Relaxed structures: CdHgTe2

Biaxial strain was applied to CdHgTe2 in the (0001) plane. Positive strain is tensile. The atoms and the rest of the lattice relaxed, so that the only stress is the imposed one.

CdHgTe2 (P3m1), -2% biaxial strain in the (0001) plane, relaxed in PBEsol (GPAW):
{"group": "P3m1", "cell": {"a": 4.493, "c": 7.637}, "sites": [["Cd", "1b", "1/3", "2/3", 0.497], ["Hg", "1c", "2/3", "1/3", 0.9949], ["Te", "1b", "1/3", "2/3", 0.1304], ["Te", "1c", "2/3", "1/3", 0.6277]]}

CdHgTe2 (P3m1), -1% biaxial strain in the (0001) plane, relaxed in PBEsol (GPAW):
{"group": "P3m1", "cell": {"a": 4.539, "c": 7.576}, "sites": [["Cd", "1b", "1/3", "2/3", 0.4988], ["Hg", "1c", "2/3", "1/3", 0.997], ["Te", "1b", "1/3", "2/3", 0.1285], ["Te", "1c", "2/3", "1/3", 0.6257]]}

CdHgTe2 (P3m1), +2% biaxial strain in the (0001) plane, relaxed in PBEsol (GPAW):
{"group": "P3m1", "cell": {"a": 4.677, "c": 7.402}, "sites": [["Cd", "1b", "1/3", "2/3", 0.5041], ["Hg", "1c", "2/3", "1/3", 0.0031], ["Te", "1b", "1/3", "2/3", 0.123], ["Te", "1c", "2/3", "1/3", 0.6198]]}

CdHgTe2 (P3m1), +2% biaxial strain in the (0001) plane, other dimensions held, relaxed in PBEsol (GPAW):
{"group": "P3m1", "cell": {"a": 4.677, "c": 7.517}, "sites": [["Cd", "1b", "1/3", "2/3", 0.5024], ["Hg", "1c", "2/3", "1/3", 0.0013], ["Te", "1b", "1/3", "2/3", 0.1246], ["Te", "1c", "2/3", "1/3", 0.6217]]}
